LaGd2Al3Te6 (P1)

This crystal was built from LaAlTe2 (Pm) by replacing 66.7% of the La by Gd in an ordered pattern.

PBEsol: plane-wave DFT (our DFT code), gave the structure
MACE-MPA-0: machine-learned potential, relaxed for itself
r2SCAN: meta-GGA DFT (our DFT code), relaxed for itself

Computing times, on virtual CPUs of a shared AMD EPYC server
Method | k-points | One run
PBEsol (our DFT code) | 5×4×4 | 3.1 min on 2 CPUs
r2SCAN (our DFT code) | 5×4×4 | 2.7 min on 2 CPUs
TPSSh (VASP) | 3×2×2 | not given
HSE06 (VASP) | 3×2×2 | not given
MACE-MPA-0 | n/a | under 1 s on 1 CPU
One run is the wall time to compute the 12-atom cell from scratch, at fixed geometry with those k-points, plus any analysis of its bands, orbitals and charges, which differs between methods.

Spin-orbit coupling is left out of the properties listed below, though the crystal holds Te. PBEsol: Without U the 4f levels lie too near the Fermi level. r2SCAN: Without U the 4f levels lie too near the Fermi level. Bulk LaGd2Al3Te6 was computed with parallel spins. At its relaxed geometry under PBEsol, the lower of two antiparallel starts ends within 15 meV per magnetic atom, so the true order is left open.

Method | Band gap (eV) | Formation energy (eV/atom) | Spin moment per atom (μB) | Volume per atom (Å³)
PBEsol | 0.00 | −1.023 | 1.17 | 26.61
MACE-MPA-0 | n/a | −0.965 | n/a | 28.26
r2SCAN | 0.22 | −1.118 | 1.17 | 28.11

It has no band gap in PBEsol.

At 0 K, PBEsol finds no imaginary vibration at the zone centre. Its PBEsol energy of mixing from LaAlTe2 and GdAlTe2 in the Pm structure is +4 meV/atom.

The crystal is triclinic (P1). Its primitive cell in extended XYZ format, in Å:
12
Lattice="-1.4843 4.3285 -3.9811 -6.1667 -4.3265 0.0345 -4.6838 4.3266 4.0122" pbc="T T T"
Al -8.205 2.188 1.092
Al -3.487 2.163 -2.95
Al -2.028 2.142 1.082
Te -9.154 4.339 -1.004
Te -2.932 0.007 -1.076
Te -3.008 4.311 -1.074
Te -10.786 2.12 1.773
Te -6.061 2.164 -2.218
Te -4.594 2.208 1.812
Gd -7.639 0.01 -3.881
Gd -6.166 4.32 0.074
La -6.135 0.001 0.078